Relaxed structures: PdCoO2

One point defect at a time was put into PdCoO2: O vacancy; Co vacancy; Pd vacancy. The perfect cell has 28 atoms. Its lattice was held, and the atoms relaxed.

A neutral O vacancy in PdCoO2 (R-3m), 28-atom cell, relaxed in PBEsol (VASP):
{"group": "R3", "cell": {"a": 7.445, "c": 17.631}, "sites": [["Co", "3a", 0, 0, 0.3567], ["Co", "9b", 0.0462, 0.2292, 0.0221], ["Co", "9b", 0.1445, 0.7152, 0.3574], ["O", "3a", 0, 0, 0.7469], ["O", "9b", 0.0463, 0.2384, 0.4109], ["O", "9b", 0.0499, 0.2391, 0.6363], ["O", "9b", 0.1409, 0.7135, 0.9691], ["O", "9b", 0.1459, 0.714, 0.743], ["Pd", "3a", 0, 0, 0.8681], ["Pd", "9b", 0.0475, 0.2383, 0.5238], ["Pd", "9b", 0.1431, 0.7136, 0.8568]]}

A neutral Co vacancy in PdCoO2 (R-3m), 28-atom cell, relaxed in PBEsol (VASP):
{"group": "R-3", "cell": {"a": 7.445, "c": 17.631}, "sites": [["Co", "18f", 0.0516, 0.244, 0.6668], ["O", "6c", 0, 0, 0.3868], ["O", "18f", 0.047, 0.2377, 0.2784], ["O", "18f", 0.0501, 0.2515, 0.0558], ["Pd", "3b", 0, 0, 0.5], ["Pd", "18f", 0.0476, 0.2444, 0.1654]]}

A neutral Pd vacancy in PdCoO2 (R-3m), 28-atom cell, relaxed in PBEsol (VASP):
{"group": "R-3", "cell": {"a": 7.445, "c": 17.631}, "sites": [["Co", "3b", 0, 0, 0.5], ["Co", "18f", 0.0477, 0.2357, 0.1665], ["O", "6c", 0, 0, 0.1138], ["O", "18f", 0.0481, 0.2389, 0.5541], ["O", "18f", 0.0487, 0.2397, 0.7788], ["Pd", "18f", 0.047, 0.2376, 0.6665]]}
